Computed properties of RbMgSbI6 (P312)

RbMgSbI6 was derived from RbMgSbBr6 (P312) by replacing Br by I.

Our DFT code relaxed the cell in r2SCAN, with our DFT code's soft PAW datasets, plane waves to 500 eV, Gaussian smearing of 0.02 eV. A copy was also relaxed with the hybrid HSE06 (VASP) and PBEsol (our DFT code).

Computing times, on virtual CPUs of a shared AMD EPYC server
Method | k-points | One run
r2SCAN (our DFT code) | 4×4×4 | 70 s on 1 CPU
PBEsol (our DFT code) | 4×4×4 | 35 s on 1 CPU
r2SCAN+D3(BJ)-ATM (our DFT code) | 4×4×4 | 54 s on 1 CPU
r2SCAN-L (VASP) | 4×4×4 | not given
DD-r2SCANH (our DFT code) | 3×3×2 | 1.7 min on 2 CPUs
HSE06 (VASP) | 3×3×3 | not given
One run is the wall time to compute the 9-atom cell from scratch, at fixed geometry with those k-points, plus any analysis of its bands, orbitals and charges, which differs between methods. One run of DD-r2SCANH (our DFT code) leaves out the run for its permittivity. Semilocal runs correct the energies, forces and stresses of HSE06 (VASP) for a coarse k-mesh, and a single run's time leaves them out.

Spin-orbit coupling is left out of the properties listed below, though the crystal holds I and Sb. The formation energy's elemental references include the I2 molecule. The HSE06 k-mesh is coarse, which can put its gap about 0.05 eV off.

Property | r2SCAN | HSE06 | PBEsol
Band gap (eV) | 2.78 | 3.21 | 2.51
Formation energy (eV/atom) | −1.110 | −1.004 | −1.031
Volume per atom (Å³) | 46.34 | 46.96 | 44.86
Bulk modulus (GPa) | n/a | n/a | 10
Harmonic-mean electron mass (m_e) | 1.338 | 1.289 | 1.202
Harmonic-mean hole mass (m_e) | 3.58 | 4.20 | n/a

In r2SCAN the gap is nearly direct; the valence edge is mainly I p; the conduction edge is mainly Sb p and I p.

At 0 K, r2SCAN finds a vibration that is very soft or unstable, though local-orbital PBEsol in the program SIESTA finds no imaginary vibration at the zone centre.

data_RbMgSbI6
_symmetry_space_group_name_H-M 'P312'
_symmetry_Int_Tables_number 149
_cell_length_a 7.683
_cell_length_b 7.683
_cell_length_c 8.158
_cell_angle_alpha 90
_cell_angle_beta 90
_cell_angle_gamma 120
loop_
_atom_site_label
_atom_site_fract_x
_atom_site_fract_y
_atom_site_fract_z
Mg1 0.3333 0.6667 0.5
I1 0.0105 0.3718 0.2891
Rb1 0 0 0
Sb1 0.6667 0.3333 0.5

Rb has 6 I at 3.67 Å; Mg has 6 I at 2.94 Å; Sb has 6 I at 3.04 Å.